Relaxed structures: FeCo8Ni

In FeCo8Ni, one Fe atom in 4 was replaced by Al, Zn or Ag. All runs used one cell of 40 atoms, in which the atoms and the lattice relaxed.

FeCo8Ni (Pm), spin-polarized, relaxed in PBEsol:
{"group": "Pm", "cell": {"a": 2.455, "b": 3.981, "c": 10.746, "beta": 96.54}, "sites": [["Co", "1a", 0.0667, 0, 0.1339], ["Co", "1a", 0.2669, 0, 0.534], ["Co", "1a", 0.4663, 0, 0.9328], ["Co", "1a", 0.6669, 0, 0.3335], ["Co", "1a", 0.8663, 0, 0.7324], ["Co", "1b", 0.3333, 0.5, 0.6666], ["Co", "1b", 0.7337, 0.5, 0.4672], ["Co", "1b", 0.9322, 0.5, 0.8646], ["Fe", "1b", 0.5333, 0.5, 0.0665], ["Ni", "1b", 0.1345, 0.5, 0.2686]]}

Al substituting for Fe in FeCo8Ni (Pm), 1 in 4, spin-polarized, relaxed in PBEsol:
40
Lattice="3.9847 4.9194 -0.0002 -3.9847 4.9194 -0.0002 0 -1.2302 10.683" pbc="T T T"
Co -0.026 1.23 0.727
Co 0 3.69 0.721
Co 0.026 6.149 0.726
Co 0 8.609 0.72
Co -1.992 2.456 1.453
Co 1.992 2.466 1.461
Co -1.992 4.912 1.461
Co 1.992 4.922 1.454
Co 0 -0.001 2.862
Co 0 2.461 2.863
Co 0 4.919 2.861
Co 0 7.381 2.863
Co -1.992 3.692 3.561
Co 1.992 3.687 3.561
Co -1.992 6.148 3.567
Co 1.992 6.148 3.567
Co -0.002 1.231 4.979
Co 0.001 3.689 4.977
Co 0.002 6.151 4.979
Co -0.001 8.608 4.977
Co -1.992 2.463 5.697
Co 1.992 2.457 5.693
Co -1.992 4.919 5.688
Co 1.992 4.919 5.693
Co 0 0 7.116
Co 0 2.46 7.118
Co 0 4.919 7.115
Co 0 7.38 7.118
Ni -1.992 3.682 7.806
Ni 1.992 3.689 7.805
Ni 1.992 6.15 7.804
Ni -1.992 6.156 7.805
Co -0.032 1.228 9.242
Co 0.032 3.69 9.244
Co 0.032 6.148 9.242
Co -0.032 8.609 9.243
Fe -1.992 2.42 9.968
Fe 1.992 2.498 9.968
Al -1.992 4.919 9.959
Fe 1.992 4.918 9.989

Al substituting for Fe in FeCo8Ni (Pm), 1 in 4, spin-polarized, relaxed in r2SCAN:
40
Lattice="4.0429 5.0339 0.0006 -4.0429 5.0339 0.0006 0 -1.2572 10.6077" pbc="T T T"
Co 0.019 1.26 0.772
Co -0.001 3.776 0.759
Co -0.019 6.294 0.773
Co 0.001 8.81 0.76
Co -2.021 2.495 1.395
Co 2.021 2.533 1.421
Co -2.021 5.019 1.421
Co 2.021 5.057 1.393
Co -0.007 0 2.877
Co -0.008 2.518 2.88
Co 0.007 5.034 2.878
Co 0.008 7.552 2.88
Co -2.021 3.774 3.498
Co 2.021 3.779 3.495
Co -2.021 6.291 3.505
Co 2.021 6.293 3.51
Co 0.003 1.26 4.978
Co 0.003 3.775 4.979
Co -0.003 6.294 4.979
Co -0.003 8.809 4.98
Co -2.021 2.527 5.62
Co 2.021 2.509 5.614
Co -2.021 5.033 5.623
Co 2.021 5.038 5.615
Co 0.002 0.001 7.111
Co 0 2.517 7.103
Co -0.002 5.035 7.112
Co 0 7.551 7.104
Ni -2.021 3.766 7.733
Ni 2.021 3.768 7.698
Ni -2.021 6.303 7.731
Ni 2.021 6.302 7.7
Co -0.033 1.258 9.245
Co 0.034 3.778 9.246
Co 0.033 6.292 9.246
Co -0.034 8.812 9.246
Al -2.021 5.034 9.823
Fe 2.021 5.034 9.769
Fe -2.021 2.493 9.854
Fe 2.021 2.541 9.851

Zn substituting for Fe in FeCo8Ni (Pm), 1 in 4, spin-polarized, relaxed in PBEsol:
40
Lattice="3.9872 4.9188 0.0004 -3.9872 4.9188 0.0004 0 -1.2287 10.6837" pbc="T T T"
Co -0.016 1.23 0.726
Co 0 3.69 0.726
Co 0.016 6.149 0.726
Co 0 8.609 0.726
Co -1.994 2.453 1.452
Co 1.994 2.463 1.463
Co -1.994 4.915 1.464
Co 1.994 4.924 1.454
Co -0.002 0.001 2.862
Co -0.003 2.461 2.862
Co 0.002 4.919 2.862
Co 0.003 7.38 2.862
Co -1.994 3.691 3.563
Co 1.994 3.687 3.563
Co -1.994 6.148 3.567
Co 1.994 6.149 3.57
Co -0.001 1.233 4.98
Co 0.002 3.688 4.978
Co 0.001 6.152 4.981
Co -0.002 8.607 4.979
Co -1.994 2.464 5.7
Co 1.994 2.457 5.696
Co -1.994 4.918 5.687
Co 1.994 4.92 5.693
Co 0 0.001 7.11
Co 0 2.461 7.119
Co 0 4.92 7.111
Co 0 7.379 7.12
Ni -1.994 3.683 7.804
Ni 1.994 3.688 7.808
Ni -1.994 6.155 7.804
Ni 1.994 6.15 7.808
Co -0.025 1.225 9.245
Co 0.025 3.695 9.246
Co 0.025 6.144 9.246
Co -0.025 8.613 9.247
Fe -1.994 2.425 9.968
Fe 1.994 2.493 9.969
Zn -1.994 4.919 9.965
Fe 1.994 4.918 9.98

Zn substituting for Fe in FeCo8Ni (Pm), 1 in 4, spin-polarized, relaxed in r2SCAN:
40
Lattice="4.0429 5.0098 0 -4.0429 5.0098 0 0 -1.2525 10.6535" pbc="T T T"
Co 0.007 1.252 0.755
Co 0 3.757 0.751
Co -0.007 6.262 0.755
Co 0 8.766 0.751
Co -2.021 2.491 1.415
Co 2.021 2.506 1.444
Co -2.021 5.008 1.444
Co 2.021 5.023 1.415
Co -0.008 -0.002 2.878
Co -0.007 2.506 2.878
Co 0.008 5.008 2.878
Co 0.007 7.516 2.878
Co -2.021 3.752 3.532
Co 2.021 3.761 3.528
Co -2.021 6.261 3.537
Co 2.021 6.264 3.534
Co 0.005 1.254 4.987
Co 0.002 3.756 4.988
Co -0.005 6.264 4.987
Co -0.002 8.766 4.988
Co 2.021 5.014 5.65
Co -2.021 2.511 5.659
Co 2.021 2.497 5.657
Co -2.021 5.008 5.659
Co -0.001 0.001 7.12
Co 0 2.504 7.125
Co 0.001 5.011 7.12
Co 0 7.514 7.125
Ni 2.021 3.751 7.744
Ni 2.021 6.269 7.746
Ni -2.021 3.751 7.769
Ni -2.021 6.269 7.768
Co -0.021 1.244 9.263
Co 0.021 3.766 9.261
Co 0.021 6.254 9.263
Co -0.021 8.776 9.261
Fe 2.021 5.01 9.83
Fe -2.021 2.485 9.915
Fe 2.021 2.526 9.914
Zn -2.021 5.01 9.9

Ag substituting for Fe in FeCo8Ni (Pm), 1 in 4, spin-polarized, relaxed in PBEsol:
40
Lattice="4.0008 4.9361 0.0004 -4.0008 4.9361 0.0004 0 -1.2331 10.7272" pbc="T T T"
Co 0 3.703 0.726
Co 0 8.64 0.727
Co -0.049 1.235 0.764
Co 0.049 6.171 0.765
Co -2 2.471 1.471
Co 2 2.483 1.506
Co -2 4.921 1.506
Co 2 4.933 1.473
Co -0.004 -0.003 2.882
Co -0.004 2.473 2.882
Co 0.004 4.933 2.883
Co 0.004 7.409 2.883
Co -2 3.7 3.592
Co 2 3.705 3.59
Co -2 6.17 3.586
Co 2 6.17 3.585
Co 0 1.235 4.999
Co 0 3.703 5.004
Co 0 6.171 5
Co 0 8.639 5.004
Co -2 2.466 5.711
Co 2 2.469 5.709
Co -2 4.936 5.709
Co 2 4.939 5.708
Co 0.002 0.002 7.134
Co 0 2.468 7.134
Co -0.002 4.938 7.134
Co 0 7.405 7.134
Ni -2 3.677 7.804
Ni 2 3.705 7.816
Ni -2 6.196 7.806
Ni 2 6.168 7.818
Co -0.052 1.247 9.262
Co 0.053 3.691 9.261
Co 0.052 6.183 9.263
Co -0.053 8.627 9.262
Fe -2 2.394 10.017
Fe 2 2.541 10.017
Ag -2 4.936 10.017
Fe 2 4.935 10.017

Ag substituting for Fe in FeCo8Ni (Pm), 1 in 4, spin-polarized, relaxed in r2SCAN:
40
Lattice="4.0531 5.0198 -0.0002 -4.0531 5.0198 -0.0002 0 -1.2554 10.7183" pbc="T T T"
Co 0.001 3.764 0.744
Co -0.001 8.783 0.744
Co -0.052 1.253 0.791
Co 0.052 6.273 0.79
Co -2.027 2.508 1.44
Co 2.027 5.022 1.44
Co 2.027 2.512 1.509
Co -2.027 5.017 1.509
Co 0.001 -0.007 2.905
Co 0 2.514 2.904
Co -0.001 5.013 2.905
Co 0 7.534 2.904
Co -2.027 3.75 3.574
Co 2.027 3.778 3.568
Co -2.027 6.273 3.578
Co 2.027 6.276 3.551
Co -0.004 1.254 5.014
Co 0.001 3.765 5.021
Co 0.004 6.274 5.014
Co -0.001 8.785 5.02
Co -2.027 2.512 5.683
Co 2.027 2.502 5.682
Co -2.027 5.019 5.696
Co 2.027 5.026 5.676
Co 0.001 0.002 7.151
Co 0 2.509 7.15
Co -0.001 5.022 7.151
Co 0 7.529 7.15
Ni -2.027 3.737 7.786
Ni 2.027 3.763 7.761
Ni -2.027 6.303 7.788
Ni 2.027 6.278 7.764
Co -0.055 1.258 9.287
Co 0.054 3.762 9.283
Co 0.055 6.277 9.287
Co -0.054 8.782 9.283
Fe 2.027 5.02 9.871
Fe -2.027 2.455 9.994
Fe 2.027 2.567 9.992
Ag -2.027 5.02 9.996
